La5AuSn2 (Pbam)

The starting structure is a calculated one from the Alexandria database (agm006001171).

We optimised the atoms and lattice with plane-wave r2SCAN in our DFT code, keeping the symmetry. We then ran OFR2 (VASP) on the result. For comparison we relaxed it with PBEsol (our DFT code) and the machine-learned potential PET-MAD-S 1.6.

Computing times, on virtual CPUs of a shared AMD EPYC server
Method | k-points | One run
r2SCAN (our DFT code) | 4×3×7 | 96 s on 2 CPUs
r2SCAN (VASP) | 4×3×7 | not given
PBEsol (our DFT code) | 4×3×7 | 96 s on 1 CPU
OFR2 (VASP) | 4×3×7 | not given
r2SCAN+D3(BJ) (our DFT code) | 4×3×7 | 83 s on 2 CPUs
HSE06 (our DFT code) | 4×3×7 | 71 s on 12 CPUs
PET-MAD-S 1.6 | n/a | under 1 s on 1 CPU
One run is the wall time to compute the 16-atom cell from scratch, at fixed geometry with those k-points, plus any analysis of its bands, orbitals and charges, which differs between methods.

OFR2 is an orbital-free form of r2SCAN, made for metals, which takes the density's Laplacian in place of the kinetic energy density. The density of states is a broadened average over interpolated bands, and can be 20% or more from the value at the Fermi level itself.

data_La5AuSn2
_symmetry_space_group_name_H-M 'Pbam'
_symmetry_Int_Tables_number 55
_cell_length_a 8.356
_cell_length_b 13.022
_cell_length_c 4.882
_cell_angle_alpha 90
_cell_angle_beta 90
_cell_angle_gamma 90
loop_
_atom_site_label
_atom_site_fract_x
_atom_site_fract_y
_atom_site_fract_z
Sn1 0.4311 0.3293 0.5
La1 0 0 0
La2 0.1578 0.2835 0
La3 0.3132 0.0656 0.5
Au1 0 0.5 0

At 0 K, PBEsol finds no imaginary vibration at the zone centre, though PET-MAD-S 1.6 finds a vibration that is very soft or unstable.

Formation energy (eV/atom): r2SCAN gives −0.794, PBEsol gives −0.673, PET-MAD-S 1.6 gives −0.789
Bulk modulus (GPa): PBEsol gives 51, PET-MAD-S 1.6 gives 49
Density of states within 0.4 eV of E_F (states/eV per atom): r2SCAN gives 0.89, PBEsol gives 1.04, OFR2 gives 0.99
Shear modulus (GPa): PBEsol gives 23, PET-MAD-S 1.6 gives 20

r2SCAN-L in the program VASP has no result, as it failed a test of convergence.